Trigonal ScBi2Te4 from first principles

ScBi2Te4 was built from InBi2Se4 (R-3m) by replacing In by Sc, then replacing Se by Te.

How was it computed?
Our DFT code relaxed the cell in r2SCAN+rVV10, with our DFT code's soft PAW datasets, plane waves to 500 eV, Gaussian smearing of 0.1 eV. That geometry also served for the hybrid HSE06 (our DFT code). A copy was also relaxed with rVV10 (our DFT code).

Computing times, on virtual CPUs of a shared AMD EPYC server
Method | k-points | One run
r2SCAN+rVV10 (our DFT code) | 10×10×10 | 94 s on 2 CPUs
r2SCAN+rVV10 (VASP) | 10×10×10 | not given
rVV10 (our DFT code) | 10×10×10 | 2 min on 1 CPU
r2SCAN (our DFT code) | 10×10×10 | 1.7 min on 1 CPU
HSE06 (our DFT code) | 8×8×8 | 73 s on 16 CPUs
One run is the wall time to compute the 7-atom cell from scratch, at fixed geometry with those k-points, plus any analysis of its bands, orbitals and charges, which differs between methods.

HSE06 tends to make a metal's bands too wide and its moments too large, so a GGA is often nearer to measurement. The density of states is a broadened average over interpolated bands, and can be 20% or more from the value at the Fermi level itself.

Where are the atoms?
The crystal is trigonal (R-3m). Its primitive cell in JSON:
{"lattice_angstrom": [[2.0821, 3.6063, 0.0], [-2.0821, 3.6063, 0.0], [0.0, -2.4042, 14.977]], "species": ["Te", "Te", "Te", "Te", "Sc", "Bi", "Bi"], "fractional": [[0.1352, 0.1352, 0.4056], [0.8648, 0.8648, 0.5944], [0.2961, 0.2961, 0.8882], [0.7039, 0.7039, 0.1118], [0.0, 0.0, 0.0], [0.4272, 0.4272, 0.2818], [0.5728, 0.5728, 0.7182]]}

What is known of its stability?
At 0 K, rVV10 finds almost no stiffness against one strain.

What does the calculation predict?
Formation energy (eV/atom): r2SCAN+rVV10 gives −0.544, rVV10 gives −0.446
Volume per atom (Å³): r2SCAN+rVV10 gives 32.13, rVV10 gives 33.54
Density of states at E_F (states/eV per atom): r2SCAN+rVV10 gives 0.63, HSE06 gives 0.52, rVV10 gives 0.70
Highest phonon at Γ (cm⁻¹): rVV10 gives 216

It has no band gap in r2SCAN+rVV10, and the states at the Fermi level are mainly Bi p, Te p and Sc d. It has none in HSE06 either. The tight-binding model GFN1-xTB has no result, as it failed a test of convergence.